Relaxed structures: Li2PdH4

In Li2PdH4, every Pd atom was replaced by Ni or Pt. Each began in the structure of Li2PdH4, and the atoms and the lattice relaxed within its symmetry.

Li2PdH4 (I4/mmm), relaxed in PBEsol (VASP):
{"group": "I4/mmm", "cell": {"a": 4.767, "c": 5.565}, "sites": [["H", "8h", 0.2432, 0.2432, 0], ["Li", "4d", 0, 0.5, 0.25], ["Pd", "2a", 0, 0, 0]]}

Li2PdH4 (I4/mmm), relaxed in LDA (GPAW):
{"group": "I4/mmm", "cell": {"a": 4.713, "c": 5.496}, "sites": [["H", "8h", 0.2442, 0.2442, 0], ["Li", "4d", 0, 0.5, 0.25], ["Pd", "2a", 0, 0, 0]]}

Li2PdH4 (I4/mmm), relaxed in r2SCAN (GPAW):
{"group": "I4/mmm", "cell": {"a": 4.844, "c": 5.673}, "sites": [["H", "8h", 0.238, 0.238, 0], ["Li", "4d", 0, 0.5, 0.25], ["Pd", "2a", 0, 0, 0]]}

Li2PdH4 (I4/mmm), relaxed in PBE (SIESTA):
{"group": "I4/mmm", "cell": {"a": 4.849, "c": 5.707}, "sites": [["H", "8h", 0.2413, 0.2413, 0], ["Li", "4d", 0, 0.5, 0.25], ["Pd", "2a", 0, 0, 0]]}

Li2NiH4 (I4/mmm), relaxed in LDA (GPAW):
{"group": "I4/mmm", "cell": {"a": 4.515, "c": 5.286}, "sites": [["H", "8h", 0.2354, 0.2354, 0], ["Li", "4d", 0, 0.5, 0.25], ["Ni", "2a", 0, 0, 0]]}

Li2NiH4 (I4/mmm), relaxed in r2SCAN (GPAW):
{"group": "I4/mmm", "cell": {"a": 4.64, "c": 5.455}, "sites": [["H", "8h", 0.2296, 0.2296, 0], ["Li", "4d", 0, 0.5, 0.25], ["Ni", "2a", 0, 0, 0]]}

Li2NiH4 (I4/mmm), relaxed in PBE (SIESTA):
{"group": "I4/mmm", "cell": {"a": 4.621, "c": 5.456}, "sites": [["H", "8h", 0.2327, 0.2327, 0], ["Li", "4d", 0, 0.5, 0.25], ["Ni", "2a", 0, 0, 0]]}

Li2PtH4 (I4/mmm), relaxed in PBEsol (VASP):
{"group": "I4/mmm", "cell": {"a": 4.729, "c": 5.702}, "sites": [["H", "8h", 0.2464, 0.2464, 0], ["Li", "4d", 0, 0.5, 0.25], ["Pt", "2a", 0, 0, 0]]}

Li2PtH4 (I4/mmm), relaxed in LDA (GPAW):
{"group": "I4/mmm", "cell": {"a": 4.683, "c": 5.627}, "sites": [["H", "8h", 0.2473, 0.2473, 0], ["Li", "4d", 0, 0.5, 0.25], ["Pt", "2a", 0, 0, 0]]}

Li2PtH4 (I4/mmm), relaxed in PBE (SIESTA):
{"group": "I4/mmm", "cell": {"a": 4.8, "c": 5.85}, "sites": [["H", "8h", 0.2441, 0.2441, 0], ["Li", "4d", 0, 0.5, 0.25], ["Pt", "2a", 0, 0, 0]]}

Li2NiH4 (I4/mmm), held on the lattice of Li2PdH4, relaxed in PBEsol (VASP):
{"group": "I4/mmm", "cell": {"a": 4.767, "c": 5.565}, "sites": [["H", "8h", 0.2257, 0.2257, 0], ["Li", "4d", 0, 0.5, 0.25], ["Ni", "2a", 0, 0, 0]]}

Li2NiH4 (I4/mmm), held on the lattice of Li2PdH4, relaxed in LDA (GPAW):
{"group": "I4/mmm", "cell": {"a": 4.713, "c": 5.497}, "sites": [["H", "8h", 0.2265, 0.2265, 0], ["Li", "4d", 0, 0.5, 0.25], ["Ni", "2a", 0, 0, 0]]}

Li2NiH4 (I4/mmm), held on the lattice of Li2PdH4, relaxed in PBE (SIESTA):
{"group": "I4/mmm", "cell": {"a": 4.849, "c": 5.708}, "sites": [["H", "8h", 0.2229, 0.2229, 0], ["Li", "4d", 0, 0.5, 0.25], ["Ni", "2a", 0, 0, 0]]}
